Orthorhombic Sc2SiO5 from first principles

Sc2SiO5 was derived from Al2SiO5 (Pnma) by replacing Al by Sc.

Structure relaxed by r2SCAN in the program VASP. Also run on that structure: the hybrid HSE06 (VASP). Relaxed separately: PBEsol (VASP) and the machine-learned potential MACE-MPA-0.

Computing times, on virtual CPUs of a shared Intel Xeon server
Method | k-points | One run
r2SCAN (VASP) | 3×4×3 | 5.6 min on 8 CPUs
PBEsol (VASP) | 3×4×3 | 4.7 min on 6 CPUs
LAK (VASP) | 3×4×3 | 6.6 min on 8 CPUs
HLE17 (VASP) | 3×4×3 | 7.6 min on 8 CPUs
HSE06 (VASP) | 2×2×2 | 26 min on 16 CPUs
MACE-MPA-0 | n/a | under 1 s on 1 CPU
One run is the wall time to compute the 32-atom cell from scratch, at fixed geometry with those k-points, plus any analysis of its bands, orbitals and charges, which differs between methods.

Optical values are for the mean permittivity over polarisations, from direct transitions, broadened by 0.1 eV or more, and lack excitons, local fields and phonons. They have a k-mesh of their own (4×6×4), which can leave them a few per cent off. For HSE06 they come from the transitions of r2SCAN, all moved by the difference between the direct gaps, which can jump by a few tenths of an eV where that gap changes its k-point or its bands. The onset of absorption is not the band gap. In tests on known crystals, it was typically 23% too low in PBEsol and 8% too low in r2SCAN, but 9% too high with the hybrid HSE06. In tests on transparent crystals, the index at 589 nm was typically 11% too high in PBEsol and 6% too high in r2SCAN, and 3 or 4% off with the hybrid HSE06. In tests on known crystals, the index and extinction at 193 nm were typically 0.1 off, and at times 0.6. A method whose gap is too narrow can find absorption in a crystal that is really transparent at that wavelength.

Orthorhombic, Pnma (No. 62), with a = 8.269 Å, b = 6.442 Å, c = 7.697 Å
O 4c (0.005, 3/4, 0.436), 4c (0.053, 1/4, 0.164), 4c (0.129, 3/4, 0.121), 8d (0.224, 0.040, 0.872)
Sc 4a (0, 0, 0), 4c (0.165, 1/4, 0.392)
Si 4c (0.172, 3/4, 0.331)

Si has 4 O at 1.60 to 1.65 Å.

At 0 K, MACE-MPA-0 finds no imaginary vibration in a supercell of 64 atoms.

Property | r2SCAN | HSE06 | PBEsol | MACE-MPA-0
Band gap (eV) | 4.79 | 6.12 | 4.26 | n/a
Formation energy (eV/atom) | −3.551 | n/a | −3.341 | −3.415
Volume per atom (Å³) | 12.81 | n/a | 12.72 | 13.11
Onset of strong absorption (10 per μm), in eV | 5.31 | 6.59 | 4.77 | n/a
Reflectance at 589 nm (%) | 9.3 | 7.9 | 11.0 | n/a
Refractive index at 589 nm | 1.88 | 1.78 | 2.00 | n/a
Extinction coefficient at 193 nm | 0.78 | 0.04 | 1.05 | n/a
Bulk modulus (GPa) | n/a | n/a | n/a | 123
Harmonic-mean electron mass (m_e) | 1.757 | n/a | 1.734 | n/a

In r2SCAN the gap is nearly direct; the valence edge is mainly O p; the conduction edge is mainly Sc d. HLE17 in the program VASP disagrees on the harmonic-mean electron mass, giving 2.332 m_e.